Computed properties of ZnCdGe2P3As (P1)

ZnCdGe2P3As was modelled from Zn2Si2P3As (C2) by replacing 50% of the Zn by Cd in an ordered pattern, then replacing Si by Ge.

r2SCAN: meta-GGA DFT (our DFT code), gave the structure
HSE06: hybrid DFT (our DFT code), at the r2SCAN geometry
PBEsol: plane-wave DFT (our DFT code), relaxed for itself

Computing times, on virtual CPUs of a shared AMD EPYC server
Method | k-points | One run
r2SCAN (our DFT code) | 8×8×8 | 4.1 min on 4 CPUs
r2SCAN (VASP) | 8×8×8 | not given
PBEsol (our DFT code) | 8×8×8 | 3.7 min on 2 CPUs
r2SCAN+rVV10 (our DFT code) | 8×8×8 | 2.5 min on 2 CPUs
HISS (our DFT code) | 5×5×5 | 1.9 min on 4 CPUs
HSE06 (our DFT code) | 8×8×8 | 2.9 min on 12 CPUs
One run is the wall time to compute the 8-atom cell from scratch, at fixed geometry with those k-points, plus any analysis of its bands, orbitals and charges, which differs between methods.

The formation energy's elemental references include orthorhombic P.

Property | r2SCAN | HSE06 | PBEsol
Band gap (eV) | 1.15 | 1.60 | 0.74
Formation energy (eV/atom) | −0.206 | n/a | −0.128
Volume per atom (Å³) | 21.80 | n/a | 21.54
Harmonic-mean electron mass (m_e) | n/a | n/a | 0.068
Harmonic-mean hole mass (m_e) | 0.20 | 0.23 | 0.16

In r2SCAN the gap is direct.

At 0 K, the machine-learned potential MACE-MPA-0 finds no imaginary vibration in a supercell of 64 atoms.

The crystal is triclinic (P1). Its primitive cell in POSCAR format:
ZnCdGe2P3As
1.0
6.1375 -2.8073 -0.0127
6.1464 2.8267 -0.0156
-2.5695 -0.0067 5.0466
Ge P Cd Zn As
2 3 1 1 1
Direct
0.6132 0.6398 0.3808
0.3607 0.3868 0.6191
0.2535 0.7356 0.4829
0.5066 0.0028 0.2754
0.9829 0.5277 0.735
0.1288 0.1301 0.87
0.8711 0.8705 0.13
0.7244 0.2654 0.0067

Zn has 1 As at 2.48 and 3 P at 2.38 to 2.40 Å; Cd has 1 As at 2.61 and 3 P at 2.53 to 2.54 Å; Ge has 1 As at 2.42 to 2.43 and 3 P at 2.33 to 2.36 Å.